Monoclinic WMoSe2Te2 from first principles

The starting structure is that of MoTe2 (P2_1/m), with half of the Te replaced by Se and half of the Mo replaced by W in one ordered arrangement.

How was it computed?
The geometry is from PBE+D3(BJ) (VASP, 450 eV cutoff) under symmetry constraints. Single-point runs followed with r2SCAN+rVV10 (VASP).

Computing times, on virtual CPUs of a shared server
Method | k-points | One run
PBE+D3(BJ) (VASP) | 6×10×3 | 3.7 min on 4 CPUs
r2SCAN+rVV10 (VASP) | 6×10×3 | 7.6 min on 8 CPUs
One run is the wall time to compute the 12-atom cell from scratch, at fixed geometry with those k-points, plus any analysis of its bands, orbitals and charges, which differs between methods.

The density of states is a broadened average over interpolated bands, and can be 20% or more from the value at the Fermi level itself. The k-mesh alone can make changes of about 3% in the density of states, so its trend here is hardly resolved.

Where are the atoms?
{"space_group": "P21/m (No. 11)", "abc_angstrom": [6.093, 3.363, 13.461], "angles": [90, 96.81, 90], "sites": [["Se", "2e", 0.1076, 0.75, 0.1411], ["Se", "2e", 0.0506, 0.25, 0.3982], ["Mo", "2e", 0.1811, 0.25, 0.01], ["Te", "2e", 0.46, 0.25, 0.6553], ["Te", "2e", 0.6036, 0.25, 0.1126], ["W", "2e", 0.6925, 0.25, 0.4948]]}

What does the calculation predict?
Method | Formation energy (eV/atom) | Volume per atom (Å³) | Density of states within 0.4 eV of E_F (states/eV per atom)
PBE+D3(BJ) | −0.319 | 22.82 | 0.31
r2SCAN+rVV10 | n/a | n/a | 0.26

It has no band gap in PBE+D3(BJ), and the states at the Fermi level are mainly W d, Mo d and Te p.